Relaxed structures: FeB4

In FeB4, one Fe atom in 8 was replaced by Ni or Cu. All runs used one cell of 40 atoms, in which the atoms and the lattice relaxed.

FeB4 (Pnnm), relaxed in r2SCAN+rVV10:
{"group": "Pnnm", "cell": {"a": 4.502, "b": 5.249, "c": 2.996}, "sites": [["B", "4g", 0.1627, 0.3729, 0], ["B", "4g", 0.248, 0.6874, 0], ["Fe", "2a", 0, 0, 0]]}

Ni substituting for Fe in FeB4 (Pnnm), 1 in 8, relaxed in r2SCAN:
{"group": "C2/m", "cell": {"a": 9.094, "b": 11.946, "c": 6.935, "beta": 130.77}, "sites": [["B", "4i", 0.1103, 0, 0.3816], ["B", "4i", 0.1122, 0.5, 0.3763], ["B", "4i", 0.2203, 0.5, 0.6904], ["B", "4i", 0.2205, 0, 0.6909], ["B", "8j", 0.0295, 0.3739, 0.8111], ["B", "8j", 0.0327, 0.1242, 0.8126], ["B", "8j", 0.1066, 0.2495, 0.373], ["B", "8j", 0.2193, 0.25, 0.6884], ["B", "8j", 0.2323, 0.3751, 0.1233], ["B", "8j", 0.2397, 0.1259, 0.1281], ["Fe", "2b", 0, 0.5, 0], ["Fe", "4g", 0, 0.2477, 0], ["Fe", "4h", 0, 0.1253, 0.5], ["Fe", "4h", 0, 0.3749, 0.5], ["Ni", "2a", 0, 0, 0]]}

Ni substituting for Fe in FeB4 (Pnnm), 1 in 8, relaxed in PBEsol:
{"group": "C2/m", "cell": {"a": 8.998, "b": 11.899, "c": 6.918, "beta": 130.42}, "sites": [["B", "4i", 0.1111, 0, 0.3827], ["B", "4i", 0.1125, 0.5, 0.3766], ["B", "4i", 0.2192, 0, 0.6913], ["B", "4i", 0.2193, 0.5, 0.6898], ["B", "8j", 0.0281, 0.3741, 0.8108], ["B", "8j", 0.0315, 0.1245, 0.812], ["B", "8j", 0.1073, 0.2495, 0.3737], ["B", "8j", 0.2184, 0.2499, 0.6886], ["B", "8j", 0.2322, 0.3752, 0.1225], ["B", "8j", 0.2393, 0.1259, 0.1274], ["Fe", "2b", 0, 0.5, 0], ["Fe", "4g", 0, 0.2477, 0], ["Fe", "4h", 0, 0.1254, 0.5], ["Fe", "4h", 0, 0.3748, 0.5], ["Ni", "2a", 0, 0, 0]]}

Ni substituting for Fe in FeB4 (Pnnm), 1 in 8, relaxed in r2SCAN+rVV10:
{"group": "C2/m", "cell": {"a": 9.079, "b": 11.928, "c": 6.931, "beta": 130.73}, "sites": [["B", "4i", 0.1105, 0, 0.3819], ["B", "4i", 0.1122, 0.5, 0.3764], ["B", "4i", 0.2204, 0.5, 0.6904], ["B", "4i", 0.2204, 0, 0.6911], ["B", "8j", 0.0293, 0.374, 0.811], ["B", "8j", 0.0325, 0.1243, 0.8123], ["B", "8j", 0.1068, 0.2495, 0.3732], ["B", "8j", 0.2192, 0.25, 0.6885], ["B", "8j", 0.2322, 0.3751, 0.1231], ["B", "8j", 0.2395, 0.1259, 0.1279], ["Fe", "2b", 0, 0.5, 0], ["Fe", "4g", 0, 0.2477, 0], ["Fe", "4h", 0, 0.1253, 0.5], ["Fe", "4h", 0, 0.375, 0.5], ["Ni", "2a", 0, 0, 0]]}

Ni substituting for Fe in FeB4 (Pnnm), 1 in 8, relaxed in HSE06:
{"group": "C2/m", "cell": {"a": 8.988, "b": 11.937, "c": 6.897, "beta": 130.43}, "sites": [["B", "4i", 0.1107, 0.5, 0.3767], ["B", "4i", 0.111, 0, 0.386], ["B", "4i", 0.2212, 0, 0.693], ["B", "4i", 0.2233, 0.5, 0.6926], ["B", "8j", 0.0291, 0.374, 0.8096], ["B", "8j", 0.0314, 0.1236, 0.8111], ["B", "8j", 0.1057, 0.2496, 0.375], ["B", "8j", 0.2197, 0.25, 0.6898], ["B", "8j", 0.2296, 0.3749, 0.1222], ["B", "8j", 0.2374, 0.1261, 0.1276], ["Fe", "2b", 0, 0.5, 0], ["Fe", "4g", 0, 0.2482, 0], ["Fe", "4h", 0, 0.1253, 0.5], ["Fe", "4h", 0, 0.3754, 0.5], ["Ni", "2a", 0, 0, 0]]}

Cu substituting for Fe in FeB4 (Pnnm), 1 in 8, relaxed in r2SCAN:
{"group": "C2/m", "cell": {"a": 9.148, "b": 11.967, "c": 6.951, "beta": 130.95}, "sites": [["B", "4i", 0.1088, 0, 0.3807], ["B", "4i", 0.1126, 0.5, 0.3784], ["B", "4i", 0.2184, 0.5, 0.6934], ["B", "4i", 0.2218, 0, 0.6909], ["B", "8j", 0.0285, 0.3735, 0.8104], ["B", "8j", 0.0342, 0.1262, 0.8116], ["B", "8j", 0.1078, 0.2497, 0.3733], ["B", "8j", 0.2191, 0.2504, 0.6887], ["B", "8j", 0.2306, 0.3746, 0.1227], ["B", "8j", 0.2422, 0.1264, 0.1271], ["Cu", "2a", 0, 0, 0], ["Fe", "2b", 0, 0.5, 0], ["Fe", "4g", 0, 0.2477, 0], ["Fe", "4h", 0, 0.1245, 0.5], ["Fe", "4h", 0, 0.3745, 0.5]]}

Cu substituting for Fe in FeB4 (Pnnm), 1 in 8, relaxed in PBEsol:
{"group": "C2/m", "cell": {"a": 9.056, "b": 11.913, "c": 6.932, "beta": 130.61}, "sites": [["B", "4i", 0.11, 0, 0.3814], ["B", "4i", 0.113, 0.5, 0.3786], ["B", "4i", 0.2178, 0.5, 0.693], ["B", "4i", 0.2208, 0, 0.6911], ["B", "8j", 0.0272, 0.3737, 0.8103], ["B", "8j", 0.033, 0.1264, 0.8114], ["B", "8j", 0.1084, 0.2497, 0.374], ["B", "8j", 0.2177, 0.2502, 0.6886], ["B", "8j", 0.2307, 0.3747, 0.1221], ["B", "8j", 0.2422, 0.1267, 0.1268], ["Cu", "2a", 0, 0, 0], ["Fe", "2b", 0, 0.5, 0], ["Fe", "4g", 0, 0.2476, 0], ["Fe", "4h", 0, 0.1241, 0.5], ["Fe", "4h", 0, 0.3749, 0.5]]}

Cu substituting for Fe in FeB4 (Pnnm), 1 in 8, relaxed in r2SCAN+rVV10:
{"group": "C2/m", "cell": {"a": 9.132, "b": 11.946, "c": 6.945, "beta": 130.9}, "sites": [["B", "4i", 0.1091, 0, 0.3809], ["B", "4i", 0.1126, 0.5, 0.3785], ["B", "4i", 0.2185, 0.5, 0.6936], ["B", "4i", 0.2218, 0, 0.691], ["B", "8j", 0.0283, 0.3736, 0.8103], ["B", "8j", 0.0339, 0.1262, 0.8114], ["B", "8j", 0.108, 0.2497, 0.3736], ["B", "8j", 0.219, 0.2503, 0.6889], ["B", "8j", 0.2306, 0.3746, 0.1225], ["B", "8j", 0.242, 0.1265, 0.127], ["Cu", "2a", 0, 0, 0], ["Fe", "2b", 0, 0.5, 0], ["Fe", "4g", 0, 0.2477, 0], ["Fe", "4h", 0, 0.1244, 0.5], ["Fe", "4h", 0, 0.3746, 0.5]]}

Cu substituting for Fe in FeB4 (Pnnm), 1 in 8, relaxed in HSE06:
{"group": "C2/m", "cell": {"a": 9.033, "b": 11.98, "c": 6.911, "beta": 130.61}, "sites": [["B", "4i", 0.1094, 0, 0.3844], ["B", "4i", 0.1102, 0.5, 0.3795], ["B", "4i", 0.2206, 0.5, 0.6956], ["B", "4i", 0.2232, 0, 0.6934], ["B", "8j", 0.0277, 0.3736, 0.8084], ["B", "8j", 0.0334, 0.1262, 0.8095], ["B", "8j", 0.1064, 0.2498, 0.3756], ["B", "8j", 0.2198, 0.2507, 0.6906], ["B", "8j", 0.2269, 0.3745, 0.1212], ["B", "8j", 0.2389, 0.1267, 0.1255], ["Cu", "2a", 0, 0, 0], ["Fe", "2b", 0, 0.5, 0], ["Fe", "4g", 0, 0.2481, 0], ["Fe", "4h", 0, 0.1247, 0.5], ["Fe", "4h", 0, 0.3745, 0.5]]}
